Relaxed structures: CrN2

One point defect at a time was put into CrN2: N vacancy; Cr vacancy; O interstitial. The perfect cell has 54 atoms. Its lattice was held, and the atoms relaxed.

A neutral N vacancy in CrN2 (P63/mmc), 54-atom cell, spin-polarized, relaxed in r2SCAN:
{"group": "R3m", "cell": {"a": 8.142, "c": 21.961}, "sites": [["Cr", "9b", 0.1085, 0.217, 0.9175], ["Cr", "9b", 0.1104, 0.2207, 0.2498], ["Cr", "9b", 0.1109, 0.2218, 0.5832], ["Cr", "9b", 0.2207, 0.4414, 0.0832], ["Cr", "9b", 0.2218, 0.4435, 0.75], ["Cr", "9b", 0.222, 0.444, 0.4166], ["N", "3a", 0, 0, 0.134], ["N", "3a", 0, 0, 0.196], ["N", "3a", 0, 0, 0.303], ["N", "3a", 0, 0, 0.3639], ["N", "3a", 0, 0, 0.4691], ["N", "3a", 0, 0, 0.53], ["N", "3a", 0, 0, 0.6363], ["N", "3a", 0, 0, 0.697], ["N", "3a", 0, 0, 0.8025], ["N", "3a", 0, 0, 0.8633], ["N", "3a", 0, 0, 0.9712], ["N", "18c", 0.0003, 0.333, 0.9696], ["N", "18c", 0.0004, 0.3358, 0.4701], ["N", "18c", 0.0005, 0.3344, 0.5306], ["N", "18c", 0.0014, 0.3342, 0.6968]]}

A neutral N vacancy in CrN2 (P63/mmc), 54-atom cell, spin-polarized, relaxed in PBEsol:
{"group": "R3m", "cell": {"a": 8.074, "c": 21.968}, "sites": [["Cr", "9b", 0.1076, 0.5538, 0.2501], ["Cr", "9b", 0.1107, 0.5554, 0.9168], ["Cr", "9b", 0.1108, 0.2217, 0.9166], ["Cr", "9b", 0.2173, 0.1087, 0.0826], ["Cr", "9b", 0.2209, 0.1104, 0.7501], ["Cr", "9b", 0.2219, 0.1109, 0.4168], ["N", "3a", 0, 0, 0.0292], ["N", "3a", 0, 0, 0.1368], ["N", "3a", 0, 0, 0.1975], ["N", "3a", 0, 0, 0.3031], ["N", "3a", 0, 0, 0.3637], ["N", "3a", 0, 0, 0.4701], ["N", "3a", 0, 0, 0.5309], ["N", "3a", 0, 0, 0.636], ["N", "3a", 0, 0, 0.6968], ["N", "3a", 0, 0, 0.8037], ["N", "3a", 0, 0, 0.8654], ["N", "18c", 0.0006, 0.3321, 0.9699], ["N", "18c", 0.0007, 0.3338, 0.697], ["N", "18c", 0.0011, 0.3337, 0.8027], ["N", "18c", 0.0029, 0.3337, 0.8633]]}

A neutral Cr vacancy in CrN2 (P63/mmc), 54-atom cell, spin-polarized, relaxed in r2SCAN:
{"group": "R3m", "cell": {"a": 8.142, "c": 21.961}, "sites": [["Cr", "3a", 0, 0, 0.3054], ["Cr", "3a", 0, 0, 0.6392], ["Cr", "9b", 0.2213, 0.1107, 0.473], ["Cr", "9b", 0.2217, 0.1108, 0.1378], ["Cr", "9b", 0.2221, 0.4442, 0.4725], ["Cr", "18c", 0.0003, 0.3322, 0.9722], ["N", "9b", 0.0991, 0.5495, 0.6928], ["N", "9b", 0.0997, 0.5499, 0.5847], ["N", "9b", 0.1095, 0.2191, 0.0836], ["N", "9b", 0.1098, 0.5549, 0.2528], ["N", "9b", 0.1101, 0.5551, 0.3587], ["N", "9b", 0.1105, 0.5552, 0.4193], ["N", "9b", 0.1106, 0.2211, 0.8604], ["N", "9b", 0.1108, 0.5554, 0.0254], ["N", "9b", 0.1109, 0.5554, 0.1924], ["N", "9b", 0.111, 0.222, 0.2523], ["N", "9b", 0.111, 0.222, 0.1915], ["N", "9b", 0.1111, 0.2221, 0.4194]]}

A neutral Cr vacancy in CrN2 (P63/mmc), 54-atom cell, spin-polarized, relaxed in PBEsol:
{"group": "R3m", "cell": {"a": 8.074, "c": 21.968}, "sites": [["Cr", "3a", 0, 0, 0.3608], ["Cr", "3a", 0, 0, 0.6945], ["Cr", "9b", 0.1104, 0.5552, 0.8607], ["Cr", "9b", 0.1108, 0.2215, 0.8623], ["Cr", "9b", 0.111, 0.5555, 0.1937], ["Cr", "18c", 0.0023, 0.3347, 0.6945], ["N", "9b", 0.2164, 0.4327, 0.7485], ["N", "9b", 0.2164, 0.4327, 0.6409], ["N", "9b", 0.2205, 0.1103, 0.9163], ["N", "9b", 0.2216, 0.1108, 0.4742], ["N", "9b", 0.2216, 0.1108, 0.8084], ["N", "9b", 0.2216, 0.4432, 0.0807], ["N", "9b", 0.2217, 0.1108, 0.5807], ["N", "9b", 0.2218, 0.1109, 0.7478], ["N", "9b", 0.2218, 0.4436, 0.9744], ["N", "9b", 0.2221, 0.4441, 0.9141], ["N", "9b", 0.2221, 0.4442, 0.8064], ["N", "9b", 0.2221, 0.4443, 0.3078]]}

A neutral O interstitial in CrN2 (P63/mmc), 54-atom cell, relaxed in r2SCAN:
55
Lattice="4.071 7.0511 0 4.071 -7.0511 0 4.071 2.3504 -7.3204" pbc="T T T"
N 10.519 4.478 -6.892
N 5.459 -0.014 -6.627
N 8.215 0.103 -6.617
N 4.099 2.342 -6.627
N 6.805 2.333 -6.62
N 9.507 2.302 -6.638
N 5.578 4.67 -6.617
N 8.129 4.689 -6.638
N 6.824 7.045 -6.626
O 7.528 -1.95 -6.476
Cr 9.555 -0.78 -5.455
Cr 5.433 1.541 -5.467
Cr 8.187 1.58 -5.461
Cr 10.88 1.566 -5.469
Cr 6.844 3.907 -5.461
Cr 9.472 3.873 -5.484
Cr 8.178 6.246 -5.469
Cr 6.861 -0.66 -5.395
Cr 4.241 3.878 -5.395
N 6.829 -2.354 -4.323
N 5.436 -0.008 -4.296
N 8.201 0.03 -4.279
N 4.093 2.319 -4.296
N 6.802 2.331 -4.33
N 9.517 2.346 -4.286
N 5.508 4.694 -4.279
N 8.172 4.676 -4.286
N 6.819 7.042 -4.299
N 5.425 -4.714 -2.956
N 4.082 -2.389 -2.956
N 6.795 -2.373 -2.984
N 2.725 -0.022 -2.966
N 5.407 -0.045 -2.971
N 8.178 -0.015 -2.955
N 4.046 2.312 -2.971
N 6.767 2.312 -3.011
N 5.458 4.697 -2.955
Cr 6.767 0.699 -1.877
Cr 5.371 3.117 -1.877
Cr 4.045 -3.961 -1.796
Cr 2.732 -1.59 -1.791
Cr 5.434 -1.609 -1.808
Cr 4.062 0.75 -1.801
Cr 1.371 0.768 -1.791
Cr 2.705 3.117 -1.808
Cr 4.091 5.468 -1.803
N 6.593 2.211 -0.846
N 5.423 -0.052 -0.652
N 4.048 2.33 -0.652
N 5.46 -4.728 -0.621
N 4.088 -2.352 -0.621
N 6.803 -2.368 -0.643
N 2.723 -0.023 -0.634
N 8.152 -0.011 -0.642
N 5.448 4.672 -0.642

A neutral O interstitial in CrN2 (P63/mmc), 54-atom cell, relaxed in PBEsol:
55
Lattice="4.0372 6.9926 0 4.0372 -6.9926 0 4.0372 2.3309 -7.3226" pbc="T T T"
N 10.427 4.438 -6.897
N 5.413 -0.014 -6.631
N 8.147 0.103 -6.62
N 4.065 2.322 -6.631
N 6.748 2.314 -6.621
N 9.43 2.284 -6.642
N 5.533 4.631 -6.62
N 8.063 4.652 -6.642
N 6.766 6.986 -6.629
O 7.47 -1.931 -6.488
Cr 9.474 -0.774 -5.456
Cr 5.388 1.529 -5.467
Cr 8.12 1.568 -5.46
Cr 10.79 1.553 -5.471
Cr 9.399 3.844 -5.483
Cr 6.788 3.874 -5.46
Cr 8.11 6.195 -5.471
Cr 8.24 -3.145 -5.399
Cr 6.804 -0.658 -5.399
N 6.77 -2.335 -4.325
N 5.39 -0.009 -4.296
N 8.135 0.031 -4.279
N 4.057 2.299 -4.296
N 6.746 2.312 -4.327
N 9.439 2.327 -4.285
N 8.105 4.638 -4.285
N 5.464 4.657 -4.279
N 6.762 6.984 -4.298
N 5.378 -4.675 -2.957
N 4.048 -2.371 -2.957
N 6.739 -2.353 -2.987
N 2.702 -0.022 -2.967
N 5.36 -0.047 -2.974
N 8.113 -0.016 -2.957
N 4.01 2.292 -2.974
N 6.711 2.293 -3.008
N 5.413 4.661 -2.957
Cr 6.711 0.69 -1.879
Cr 5.324 3.094 -1.879
Cr 4.011 -3.928 -1.794
Cr 2.709 -1.576 -1.791
Cr 5.389 -1.596 -1.81
Cr 4.029 0.744 -1.801
Cr 1.36 0.761 -1.791
Cr 2.682 3.092 -1.81
Cr 4.058 5.422 -1.805
N 6.536 2.191 -0.847
N 5.38 -0.052 -0.652
N 4.015 2.312 -0.652
N 5.414 -4.688 -0.62
N 4.055 -2.333 -0.62
N 6.747 -2.349 -0.643
N 2.701 -0.023 -0.631
N 8.084 -0.012 -0.641
N 5.401 4.634 -0.641
